Relaxed structures from a DFT study of Re on C's site in SiC (F-43m)

They can include metastable forms and reference structures, such as a clean host or a free molecule. Learned potentials proposed many of the starting structures, and made any amorphous part.

A periodic cell (C35ReSi36, charge +3), relaxed in r2SCAN:
72
Lattice="0 -4.3567 8.7134 8.7134 0 4.3567 -4.3567 8.7134 0" pbc="T T T"
Si 0.063 0.071 0.068
C -1.175 3.343 1.059
Re 1.62 1.619 1.625
Si -2.243 4.413 2.19
Si 0.063 6.485 2.188
Si 2.358 -0.388 2.357
Si -0.384 2.36 2.355
C 3.239 1.109 3.229
C 1.12 3.241 3.224
C 1.055 -1.172 3.341
C -1.188 1.063 3.335
C -1.088 5.442 3.27
C 3.276 5.459 3.274
C 1.105 7.624 3.265
Si 6.514 2.18 4.341
Si -0.016 -0.003 4.375
Si 4.377 -0.027 4.356
Si 2.182 2.19 4.405
Si -0.027 4.356 4.365
Si 4.353 4.362 4.356
Si -2.177 6.48 4.419
Si 2.208 6.553 4.358
C 3.274 -1.091 5.437
C 1.076 1.108 5.419
C 5.429 1.096 5.429
C -1.096 3.256 5.444
C 3.275 3.269 5.444
C 1.129 5.421 5.401
C 5.418 5.469 5.439
C -3.277 5.422 5.472
C 3.281 7.652 5.468
Si -0.022 -2.18 6.517
Si 6.508 -0.006 6.525
Si 2.188 0.056 6.48
Si -0.005 2.18 6.539
Si 4.359 2.186 6.534
Si -2.183 4.336 6.533
Si 2.186 4.347 6.536
Si 0.06 6.529 6.474
Si 4.325 6.521 6.538
C 1.062 -1.02 7.536
C -1.008 5.41 7.541
C 5.44 -1.1 7.618
C -1.094 1.083 7.611
C 3.266 1.092 7.615
C 1.097 3.257 7.616
C 5.432 3.274 7.631
C 3.256 5.436 7.626
C -3.248 3.285 7.653
Si 2.359 -2.005 8.331
Si 6.54 -2.183 8.706
Si -0.003 0.022 8.701
Si 4.361 0.008 8.677
Si -2.182 2.157 8.699
Si 2.191 2.186 8.71
Si 0.04 4.344 8.71
Si 4.34 4.355 8.724
Si 6.462 2.183 8.765
C 5.464 -3.277 9.803
C 3.24 -1.132 9.825
C 7.609 -1.091 9.796
C 1.112 1.069 9.787
C 5.398 1.069 9.837
C -1.012 3.18 9.772
C 3.269 3.266 9.815
Si 4.427 -2.184 10.883
Si 6.53 -0.006 10.891
Si 2.197 0.06 10.89
Si 4.352 2.2 10.916
Si 2.206 4.359 10.906
C 7.645 -3.245 12.008
C 5.438 -1.083 11.98

A periodic cell (C35ReSi36, charge +1, atomic moments summing to 1.5 μB), relaxed in r2SCAN:
72
Lattice="0 -4.3567 8.7134 8.7134 0 4.3567 -4.3567 8.7134 0" pbc="T T T"
C -1.061 3.246 1.069
Si 0.116 2.063 2.06
Si -2.161 4.335 2.18
Si 2.172 4.386 2.189
Si -0.01 6.524 2.2
Si 2.314 -0.13 2.552
C -1.051 1.077 3.247
C 1.111 3.244 3.228
C -1.093 5.429 3.28
C 3.252 5.46 3.282
C 1.073 7.62 3.275
C 1.065 -1.166 3.39
C 3.346 1.122 3.382
Si 3.978 8.581 4.225
Si -2.15 2.187 4.338
Si 0 4.32 4.337
Si -0.017 0.008 4.387
Si 4.41 0.005 4.42
Si 2.183 2.217 4.372
Si 6.508 2.208 4.36
Si 4.341 4.372 4.369
Si -2.173 6.481 4.421
Si 2.115 6.483 4.365
C 1.08 1.132 5.428
C -1.089 3.267 5.441
C 3.272 -1.084 5.459
C 5.469 1.106 5.483
C 3.264 3.291 5.464
C -3.292 5.426 5.482
C 1.055 5.413 5.451
C 5.439 5.442 5.467
C 3.155 7.548 5.48
Si -0.019 -2.169 6.543
Si 4.362 -2.165 6.539
Si 2.183 0.072 6.487
Si -0.01 2.194 6.538
Si 4.362 2.204 6.544
Si -2.194 4.348 6.505
Si 2.17 4.364 6.548
Si 6.529 0.006 6.566
Si 4.35 6.531 6.556
C 1.061 -0.972 7.544
C 5.436 -1.078 7.639
C -1.106 1.11 7.627
C 3.269 1.116 7.619
C -3.287 3.264 7.636
C 1.075 3.274 7.63
C 5.454 3.276 7.631
C -1.106 5.454 7.622
C 3.253 5.45 7.641
Si 2.306 -1.813 8.576
Si 6.525 -2.163 8.723
Si -0.02 0.03 8.712
Si 4.398 0.071 8.711
Si -2.201 2.14 8.733
Si 2.166 2.185 8.713
Si 0.015 4.369 8.715
Si 4.345 4.356 8.717
Re 1.617 -3.819 9.259
C 5.402 -3.247 9.788
C 7.602 -1.077 9.82
C 3.335 -0.968 9.821
C 1.074 1.103 9.805
C 5.467 1.136 9.808
C -1.099 3.268 9.819
C 3.245 3.274 9.8
Si 2.107 4.356 10.845
Si 4.346 -2.154 10.899
Si 6.52 0.019 10.902
Si 4.333 2.186 10.885
C 7.497 -3.24 11.907
C 5.424 -1.061 11.99

A periodic cell (C35ReSi36, charge -1), relaxed in r2SCAN:
72
Lattice="0 -4.3567 8.7134 8.7134 0 4.3567 -4.3567 8.7134 0" pbc="T T T"
C -1.041 3.226 1.057
Si 0.202 1.972 1.974
Si -2.141 4.319 2.174
Si -0.015 6.532 2.187
Si 2.266 -0.077 2.496
C -1.024 1.063 3.231
C 1.125 3.224 3.202
C -1.082 5.42 3.276
C 3.257 5.464 3.275
C 1.074 7.614 3.27
C 1.088 -1.163 3.408
C 3.348 1.106 3.4
Si -2.126 2.171 4.324
Si 6.507 2.201 4.35
Si 0.011 4.299 4.32
Si 4.029 8.63 4.279
Si -0.005 -0.005 4.392
Si 4.409 0 4.418
Si 2.192 2.211 4.365
Si 4.342 4.373 4.363
Si -2.166 6.482 4.419
Si 2.117 6.487 4.361
C 1.091 1.13 5.424
C -1.079 3.255 5.432
C 1.06 5.398 5.432
C 3.283 -1.09 5.46
C 5.475 1.1 5.483
C 3.268 3.291 5.464
C -3.291 5.423 5.472
C 5.442 5.427 5.471
C 3.134 7.546 5.465
Si 2.188 0.064 6.489
Si -0.006 2.186 6.535
Si 4.367 2.197 6.538
Si -2.199 4.351 6.499
Si 2.172 4.367 6.544
Si 0.007 6.53 6.539
Si 4.371 6.566 6.537
Si 0 -2.19 6.577
Si 6.537 -0.003 6.561
C 1.079 -0.956 7.549
C 5.442 -1.083 7.635
C -1.108 1.109 7.625
C 3.277 1.115 7.614
C -3.281 3.243 7.611
C 1.078 3.27 7.626
C 5.463 3.265 7.626
C -1.079 5.448 7.592
C 3.264 5.458 7.629
Si 2.258 -1.877 8.624
Si 6.533 -2.164 8.723
Si -0.013 0.03 8.705
Si 4.397 0.063 8.707
Si -2.21 2.143 8.743
Si 2.168 2.182 8.709
Si 0.012 4.38 8.72
Si 4.351 4.357 8.709
Re 1.689 -3.892 9.188
C 5.41 -3.247 9.785
C 7.612 -1.089 9.833
C 3.332 -0.955 9.803
C 1.08 1.1 9.806
C 5.476 1.129 9.794
C -1.072 3.244 9.815
C 3.248 3.271 9.792
Si 2.109 4.354 10.848
Si 4.316 -2.171 10.881
Si 2.184 0.027 10.895
Si 6.519 0.014 10.899
Si 4.355 2.194 10.885
C 7.479 -3.257 11.911
C 5.414 -1.068 11.981

A periodic cell (C35ReSi36, atomic moments summing to 0.8 μB), relaxed in r2SCAN:
72
Lattice="0 -4.3567 8.7134 8.7134 0 4.3567 -4.3567 8.7134 0" pbc="T T T"
C -1.055 3.238 1.07
Si 0.152 2.016 2.019
Si -2.153 4.33 2.182
Si 2.175 4.384 2.192
Si -0.013 6.533 2.194
Si 2.319 -0.046 2.508
C -1.039 1.075 3.245
C 1.113 3.234 3.221
C -1.088 5.43 3.278
C 3.249 5.465 3.281
C 1.071 7.622 3.277
C 1.09 -1.135 3.373
C 3.363 1.13 3.415
Si 3.946 8.616 4.22
Si -2.143 2.182 4.336
Si 0.001 4.312 4.332
Si -0.005 0.008 4.387
Si 4.412 0.007 4.432
Si 2.188 2.219 4.379
Si 6.501 2.214 4.358
Si 4.339 4.38 4.369
Si -2.17 6.495 4.409
Si 2.109 6.485 4.368
C 1.088 1.128 5.437
C -1.091 3.263 5.442
C 1.049 5.408 5.448
C 3.275 -1.086 5.464
C 5.476 1.107 5.491
C 3.266 3.298 5.471
C -3.293 5.438 5.472
C 5.441 5.439 5.473
C 3.14 7.549 5.474
Si 4.353 -2.176 6.547
Si 2.182 0.056 6.504
Si -0.008 2.192 6.539
Si 4.36 2.202 6.547
Si -2.202 4.359 6.503
Si 4.362 6.556 6.547
Si -0.011 -2.173 6.561
Si 6.532 0.006 6.571
Si 2.17 4.372 6.551
C 5.433 -1.077 7.64
C 1.077 -0.988 7.574
C -1.104 1.111 7.628
C 3.269 1.113 7.622
C -3.299 3.26 7.625
C 1.079 3.274 7.628
C 5.453 3.274 7.633
C -1.099 5.442 7.617
C 3.26 5.465 7.636
Si 6.527 -2.157 8.724
Si 2.268 -1.9 8.659
Si -0.016 0.026 8.715
Si 4.389 0.064 8.717
Si -2.202 2.143 8.739
Si 2.164 2.185 8.712
Si 0.009 4.375 8.713
Si 4.344 4.363 8.714
Re 1.608 -3.901 9.225
C 5.394 -3.24 9.779
C 7.61 -1.076 9.826
C 3.327 -0.963 9.819
C 1.076 1.103 9.809
C 5.464 1.135 9.804
C -1.076 3.265 9.814
C 3.241 3.277 9.795
Si 2.092 4.362 10.835
Si 4.332 -2.155 10.897
Si 6.52 0.024 10.901
Si 4.337 2.194 10.887
C 7.456 -3.231 11.885
C 5.419 -1.054 11.987

A periodic cell (C35ReSi36, charge +2, atomic moments summing to 0.8 μB), relaxed in r2SCAN:
72
Lattice="0 -4.3567 8.7134 8.7134 0 4.3567 -4.3567 8.7134 0" pbc="T T T"
Si 0.087 0.098 0.09
C -1.206 3.366 1.054
Re 1.632 1.587 1.657
Si -2.25 4.419 2.187
Si 0.07 6.476 2.187
Si 2.364 -0.401 2.348
Si -0.365 2.364 2.295
C 1.112 3.262 3.233
C 1.06 -1.185 3.347
C -1.175 1.08 3.322
C 3.275 1.07 3.262
C -1.089 5.441 3.272
C 3.278 5.461 3.274
C 1.113 7.616 3.269
Si 6.509 2.188 4.34
Si -0.013 0.002 4.363
Si 4.387 -0.026 4.364
Si 2.183 2.183 4.389
Si -0.016 4.355 4.359
Si 4.352 4.364 4.353
Si -2.176 6.479 4.422
Si 2.216 6.555 4.363
C 3.277 -1.094 5.441
C 1.077 1.112 5.412
C 5.439 1.095 5.441
C -1.094 3.261 5.442
C 3.274 3.268 5.439
C 1.128 5.431 5.409
C 5.41 5.476 5.441
C -3.278 5.419 5.475
C 3.285 7.66 5.474
Si -0.024 -2.173 6.513
Si 6.514 0 6.533
Si 2.187 0.053 6.474
Si -0.007 2.18 6.533
Si 4.359 2.185 6.533
Si -2.18 4.338 6.538
Si 2.183 4.347 6.533
Si 0.052 6.53 6.487
Si 4.324 6.526 6.542
C 1.061 -1.009 7.513
C -1.019 5.419 7.548
C 5.438 -1.095 7.622
C -1.096 1.083 7.604
C 3.265 1.093 7.612
C 1.094 3.257 7.614
C 5.428 3.278 7.631
C 3.253 5.435 7.625
C -3.246 3.289 7.659
Si 2.298 -2.024 8.359
Si 6.534 -2.183 8.705
Si -0.007 0.014 8.695
Si 4.348 0.002 8.687
Si -2.179 2.156 8.699
Si 2.188 2.183 8.709
Si 0.028 4.342 8.712
Si 4.339 4.356 8.725
Si 6.472 2.187 8.756
C 5.461 -3.281 9.803
C 3.242 -1.126 9.821
C 7.605 -1.088 9.787
C 1.117 1.06 9.783
C 5.4 1.077 9.832
C -0.998 3.155 9.774
C 3.267 3.266 9.816
Si 4.413 -2.196 10.883
Si 6.525 -0.005 10.885
Si 2.198 0.052 10.889
Si 4.356 2.204 10.92
Si 2.208 4.36 10.912
C 7.646 -3.239 12.009
C 5.43 -1.085 11.972

A periodic cell (C71ReSi72, charge +3), relaxed in r2SCAN:
144
Lattice="-8.7134 -6.535 6.535 -8.7134 -6.535 -6.535 8.7134 -6.535 6.535" pbc="T T T"
C -9.776 -7.597 -5.421
Si -6.359 -6.913 -4.179
C -5.48 -5.418 -3.298
C -7.654 -7.707 -3.193
Si -10.89 -8.711 -2.183
Si -4.342 -6.569 -2.161
Si -6.529 -8.778 -2.116
Si -8.723 -6.543 -2.144
C -11.98 -9.806 -1.091
C -7.634 -9.83 -1.064
C -3.277 -9.801 -1.095
C -9.809 -7.632 -1.081
C -5.454 -7.627 -1.087
C -3.284 -5.435 -1.106
Si -8.722 -13.069 0.001
Si -10.88 -10.888 0
Si -6.536 -10.907 0.011
Si -2.206 -10.893 -0.015
Si -8.716 -8.721 0.011
Si -4.362 -8.719 0.004
Si -0.009 -8.679 -0.008
Si -6.537 -6.54 0.015
Si -2.187 -6.529 -0.009
Si -4.354 -4.349 0.007
Si -2.159 -2.161 0.002
Si 0.068 -13.002 0.068
C -11.976 -11.984 1.088
C -7.628 -11.984 1.087
C -3.269 -11.98 1.091
C -9.805 -9.802 1.097
C -5.448 -9.807 1.088
C -1.175 -9.727 1.06
C -7.624 -7.629 1.091
C -3.295 -7.599 1.076
C 1.082 -7.615 1.085
C -5.453 -5.434 1.087
C -1.091 -5.444 1.073
C -3.256 -3.258 1.084
C 1.089 -3.269 1.093
Re 1.624 -11.44 1.634
Si -10.88 -13.071 2.183
Si -6.536 -13.059 2.164
Si -2.207 -13.085 2.177
Si -13 -10.888 2.183
Si -8.712 -10.889 2.183
Si -4.364 -10.893 2.178
Si -10.881 -8.709 2.187
Si -6.536 -8.72 2.176
Si -2.245 -8.652 2.189
Si 2.177 -8.641 2.181
Si -8.71 -6.542 2.18
Si -4.373 -6.523 2.171
Si -0.01 -6.52 2.175
Si -2.17 -4.355 2.161
Si 2.172 -4.363 2.183
Si -0.017 -2.205 2.179
Si -0.384 -10.712 2.358
C -7.635 -14.134 3.241
C 1.113 -9.834 3.237
C -3.248 -5.453 3.239
C -11.98 -14.162 3.265
C -3.277 -14.166 3.269
C -9.805 -11.975 3.269
C -5.448 -11.983 3.264
C -1.174 -12.009 3.343
C -11.975 -9.793 3.278
C -7.622 -9.797 3.274
C -3.279 -9.797 3.274
C -9.795 -7.619 3.278
C -5.446 -7.627 3.259
C -1.095 -7.621 3.262
C 3.271 -7.618 3.278
C 1.081 -5.446 3.27
C -1.097 -3.277 3.27
C 3.269 -3.278 3.275
Si -6.53 -15.187 4.292
Si -6.539 -6.55 4.329
Si -4.299 -4.344 4.293
Si -10.89 -15.253 4.36
Si -8.715 -13.059 4.351
Si -4.362 -13.068 4.351
Si -10.88 -10.883 4.361
Si -6.536 -10.895 4.35
Si -2.245 -10.882 4.419
Si 2.177 -10.889 4.43
Si -8.706 -8.701 4.37
Si -4.37 -8.71 4.361
Si -0.039 -8.697 4.374
Si 4.366 -8.703 4.367
Si -2.18 -6.529 4.359
Si 2.172 -6.527 4.36
Si -0.007 -4.363 4.362
Si 4.358 -4.372 4.361
C -7.655 -16.264 5.363
C -9.809 -14.151 5.439
C -5.455 -14.158 5.443
C -7.624 -11.979 5.442
C -5.447 -9.812 5.443
C -1.095 -9.808 5.45
C -3.266 -7.628 5.442
C 1.085 -7.637 5.433
C -5.375 -5.473 5.362
C 3.264 -5.452 5.448
C -1.095 -5.448 5.447
C -9.776 -18.491 5.473
C -3.296 -11.995 5.471
C 1.083 -11.986 5.455
C -9.794 -9.793 5.452
C 3.272 -9.792 5.452
C -7.6 -7.598 5.472
C 5.457 -7.618 5.453
Si -6.361 -17.25 6.157
Si -4.343 -15.232 6.501
Si -6.537 -13.056 6.53
Si -2.186 -13.08 6.541
Si -8.71 -10.891 6.529
Si -4.372 -10.898 6.547
Si -0.01 -10.896 6.55
Si -6.539 -8.741 6.522
Si -2.179 -8.711 6.541
Si 2.172 -8.71 6.543
Si -4.327 -6.54 6.53
Si 4.355 -6.537 6.534
C -3.285 -14.177 7.635
C -5.452 -11.984 7.635
C -1.092 -11.997 7.627
C -3.247 -9.832 7.617
C 1.08 -9.801 7.623
C -5.373 -7.707 7.597
C -1.095 -7.623 7.622
C 3.265 -7.622 7.618
C -5.481 -16.371 7.654
Si -4.354 -13.063 8.722
Si -2.171 -10.91 8.715
Si 2.171 -10.887 8.708
Si -4.299 -8.778 8.727
Si -0.007 -8.709 8.707
Si 4.357 -8.71 8.699
C -3.256 -11.986 9.814
C 1.089 -11.978 9.801
C -1.098 -9.8 9.794
C 3.269 -9.797 9.792
Si -2.16 -13.068 10.909
Si -0.016 -10.892 10.864

A periodic cell (C71ReSi72, charge +1, atomic moments summing to 1.5 μB), relaxed in r2SCAN:
144
Lattice="-8.7134 -6.535 6.535 -8.7134 -6.535 -6.535 8.7134 -6.535 6.535" pbc="T T T"
Si -8.715 -8.719 -4.349
Si -6.395 -6.67 -3.997
C -9.801 -9.804 -3.26
C -5.446 -9.806 -3.258
C -7.638 -7.706 -3.155
C -5.359 -5.428 -3.154
Si -13.057 -10.871 -2.186
Si -8.712 -10.897 -2.17
Si -4.356 -10.892 -2.175
Si -10.885 -8.707 -2.178
Si -8.719 -6.54 -2.151
Si -6.526 -8.77 -2.11
Si -4.295 -6.545 -2.11
C -5.44 -11.978 -1.082
C -11.972 -9.792 -1.089
C -7.627 -9.832 -1.054
C -3.274 -9.792 -1.088
C -9.805 -7.624 -1.075
C -5.435 -7.632 -1.067
C -3.238 -5.442 -1.05
Si -13.019 -13.065 0.006
Si -4.354 -13.07 0.001
Si -10.884 -10.888 -0.003
Si -6.531 -10.904 0.018
Si -2.196 -10.878 -0.005
Si -8.716 -8.719 0.01
Si -4.348 -8.716 0.018
Si -0.006 -8.687 -0.006
Si -6.536 -6.54 0.009
Si -2.161 -6.533 0.023
Si -4.367 -4.37 0.013
Si -0.004 -4.361 0.004
Si -2.239 -2.236 -0.006
Re -15.779 -12.542 0.531
C -14.152 -14.162 1.095
C -5.44 -14.152 1.092
C -11.976 -11.973 1.096
C -7.626 -11.982 1.088
C -3.264 -11.981 1.089
C -9.807 -9.804 1.092
C -5.441 -9.806 1.098
C -1.045 -9.839 1.061
C -7.628 -7.627 1.095
C -3.245 -7.636 1.1
C 1.095 -7.615 1.087
C -5.449 -5.459 1.098
C -1.079 -5.444 1.107
C -3.293 -3.296 1.101
C 1.084 -3.268 1.098
C -1.194 -1.17 1.108
Si 0.134 -11.017 2.054
Si -13.057 -15.257 2.201
Si -8.712 -15.239 2.173
Si -4.357 -15.246 2.178
Si -10.884 -13.072 2.181
Si -6.531 -13.052 2.166
Si -2.195 -13.075 2.191
Si -13.063 -10.887 2.183
Si -8.717 -10.894 2.176
Si -4.348 -10.89 2.18
Si -10.894 -8.712 2.174
Si -6.535 -8.717 2.177
Si -2.14 -8.742 2.171
Si 2.188 -8.686 2.188
Si -4.346 -6.544 2.18
Si 0.012 -6.533 2.186
Si -2.178 -4.36 2.188
Si 2.181 -4.361 2.185
C -7.627 -14.123 3.238
C -1.044 -12.01 3.231
C 1.125 -9.837 3.231
C -9.8 -16.331 3.266
C -5.446 -16.329 3.265
C -11.971 -14.159 3.277
C -3.274 -14.159 3.275
C -9.807 -11.977 3.267
C -5.442 -11.972 3.265
C -11.981 -9.799 3.271
C -7.629 -9.799 3.269
C -3.246 -9.81 3.261
C -9.81 -7.622 3.261
C -5.439 -7.632 3.268
C -1.072 -7.636 3.262
C 3.271 -7.609 3.273
C -3.267 -5.45 3.276
C 1.096 -5.444 3.276
Si -6.526 -15.18 4.3
Si -2.139 -10.9 4.328
Si -8.735 -8.722 4.347
Si -4.342 -8.721 4.349
Si 0.022 -8.739 4.331
Si -6.538 -6.53 4.31
Si -8.715 -17.419 4.351
Si -10.884 -15.248 4.363
Si -8.716 -13.06 4.352
Si -4.347 -13.052 4.353
Si -10.893 -10.895 4.359
Si -6.536 -10.891 4.351
Si 2.188 -10.88 4.382
Si 4.347 -8.714 4.356
Si -2.166 -6.545 4.351
Si 2.184 -6.531 4.366
C -7.639 -16.225 5.364
C -9.805 -14.144 5.446
C -5.436 -14.136 5.436
C -7.628 -11.973 5.442
C -3.245 -11.97 5.433
C -9.809 -9.808 5.448
C -5.439 -9.803 5.439
C -1.072 -9.808 5.434
C -7.627 -7.629 5.441
C -3.261 -7.63 5.44
C 1.095 -7.634 5.438
C 5.436 -7.631 5.438
C -1.09 -5.452 5.445
C -5.441 -5.442 5.443
C 1.096 -11.982 5.453
C 3.272 -9.798 5.461
Si -6.396 -17.067 6.399
Si 8.363 -6.669 6.399
Si -4.298 -15.18 6.524
Si -6.537 -13.059 6.527
Si -2.162 -13.048 6.536
Si -4.345 -10.891 6.526
Si 0.012 -10.884 6.536
Si -6.538 -8.76 6.541
Si -2.166 -8.719 6.525
Si 2.185 -8.705 6.54
Si 0.004 -6.541 6.528
C -5.359 -16.225 7.642
C -3.239 -14.121 7.627
C -5.45 -11.972 7.61
C -1.079 -11.964 7.625
C -3.267 -9.794 7.619
C 1.096 -9.794 7.626
C -1.09 -7.625 7.617
Si -4.368 -13.057 8.699
Si -0.005 -13.066 8.709
Si -2.178 -10.883 8.71
Si 2.18 -10.886 8.711
C -3.295 -11.969 9.773
C 1.084 -11.973 9.802
Si -2.239 -13.075 10.834
C -1.195 -11.961 11.899

A periodic cell (C71ReSi72, charge -1), relaxed in r2SCAN:
144
Lattice="-8.7134 -6.535 6.535 -8.7134 -6.535 -6.535 8.7134 -6.535 6.535" pbc="T T T"
Si -8.706 -8.678 -4.359
Si -6.44 -6.627 -4.04
C -9.797 -9.793 -3.264
C -5.448 -9.808 -3.251
C -7.627 -7.703 -3.131
C -5.365 -5.444 -3.128
Si -13.065 -10.88 -2.177
Si -8.717 -10.89 -2.17
Si -4.359 -10.892 -2.173
Si -10.885 -8.705 -2.177
Si -8.716 -6.546 -2.152
Si -6.528 -8.762 -2.106
Si -4.307 -6.549 -2.105
C -5.445 -11.979 -1.078
C -11.973 -9.787 -1.09
C -3.281 -9.792 -1.083
C -9.808 -7.623 -1.069
C -5.437 -7.637 -1.052
C -7.629 -9.834 -1.046
C -3.243 -5.447 -1.043
Si -13.033 -13.057 0.016
Si -10.896 -10.888 0
Si -6.536 -10.903 0.021
Si -2.198 -10.884 -0.007
Si -8.72 -8.719 0.014
Si -4.35 -8.717 0.024
Si -6.541 -6.542 0.015
Si -2.164 -6.533 0.027
Si -4.372 -4.374 0.017
Si -0.011 -4.354 0.007
Si -2.246 -2.23 -0.006
Re -15.719 -12.601 0.463
C -5.444 -14.151 1.094
C -11.98 -11.971 1.101
C -7.631 -11.986 1.087
C -3.273 -11.981 1.094
C -1.031 -9.856 1.056
C -9.813 -9.805 1.094
C -5.445 -9.807 1.104
C -7.634 -7.628 1.104
C -3.242 -7.642 1.105
C 1.09 -7.61 1.091
C -5.455 -5.462 1.106
C -1.079 -5.443 1.109
C -3.301 -3.3 1.101
C 1.075 -3.267 1.104
C -1.222 -1.169 1.096
Si 0.211 -11.098 1.977
Si -13.067 -15.25 2.194
Si -8.718 -15.243 2.183
Si -4.36 -15.247 2.181
Si -10.897 -13.073 2.184
Si -6.535 -13.053 2.169
Si -2.195 -13.081 2.188
Si -13.109 -10.903 2.171
Si -8.724 -10.897 2.177
Si -4.35 -10.891 2.183
Si -2.127 -8.759 2.165
Si -10.907 -8.715 2.177
Si -6.54 -8.718 2.187
Si 2.189 -8.69 2.184
Si -4.345 -6.546 2.188
Si 0.01 -6.533 2.189
Si -2.176 -4.354 2.188
Si 2.175 -4.352 2.187
C -7.629 -14.12 3.238
C -1.033 -12.017 3.218
C 1.13 -9.855 3.217
C -9.798 -16.337 3.28
C -5.448 -16.324 3.267
C -11.973 -14.163 3.285
C -3.28 -14.157 3.279
C -9.814 -11.98 3.268
C -5.446 -11.971 3.267
C -11.999 -9.808 3.265
C -7.638 -9.806 3.267
C -3.243 -9.813 3.261
C -9.823 -7.627 3.262
C -5.44 -7.634 3.272
C -1.07 -7.642 3.261
C 3.264 -7.606 3.275
C -3.261 -5.447 3.273
C 1.093 -5.442 3.281
Si -6.529 -15.177 4.31
Si -2.126 -10.909 4.316
Si 0.028 -8.757 4.318
Si -6.553 -6.52 4.325
Si -8.707 -17.432 4.396
Si -10.887 -15.249 4.368
Si -8.721 -13.06 4.355
Si -4.349 -13.051 4.356
Si -10.907 -10.896 4.359
Si -6.541 -10.886 4.355
Si 2.189 -10.889 4.382
Si -8.735 -8.717 4.357
Si -4.344 -8.722 4.353
Si 4.338 -8.72 4.354
Si -2.171 -6.548 4.351
Si 2.18 -6.532 4.368
C -7.631 -16.201 5.37
C -5.437 -14.126 5.436
C -7.633 -11.971 5.443
C -3.242 -11.969 5.432
C -9.822 -9.813 5.447
C -5.441 -9.804 5.44
C -1.07 -9.811 5.432
C -7.638 -7.655 5.415
C -3.261 -7.632 5.441
C 1.091 -7.639 5.437
C 5.42 -7.638 5.435
C -1.095 -5.452 5.445
C -5.417 -5.437 5.417
C -9.81 -14.142 5.451
C 1.091 -11.982 5.463
C 3.264 -9.799 5.467
Si -6.444 -17.109 6.443
Si 8.396 -6.626 6.441
Si -8.718 -15.224 6.527
Si -4.308 -15.179 6.525
Si -6.541 -13.058 6.53
Si -2.163 -13.048 6.54
Si -4.345 -10.886 6.527
Si 0.01 -10.885 6.54
Si -2.172 -8.722 6.524
Si 2.181 -8.707 6.543
Si -0.003 -6.545 6.528
Si 4.357 -6.537 6.537
Si -6.551 -8.749 6.553
C -5.367 -16.202 7.63
C -3.241 -14.119 7.625
C -5.455 -11.969 7.611
C -1.081 -11.963 7.63
C -3.262 -9.8 7.626
C 1.092 -9.793 7.632
C -5.416 -7.654 7.635
C -1.095 -7.628 7.62
Si -4.372 -13.058 8.697
Si -0.013 -13.065 8.72
Si -2.177 -10.884 8.719
Si 2.175 -10.886 8.722
C -3.302 -11.972 9.772
C 1.075 -11.969 9.806
Si -2.249 -13.078 10.843
C -1.227 -11.974 11.904
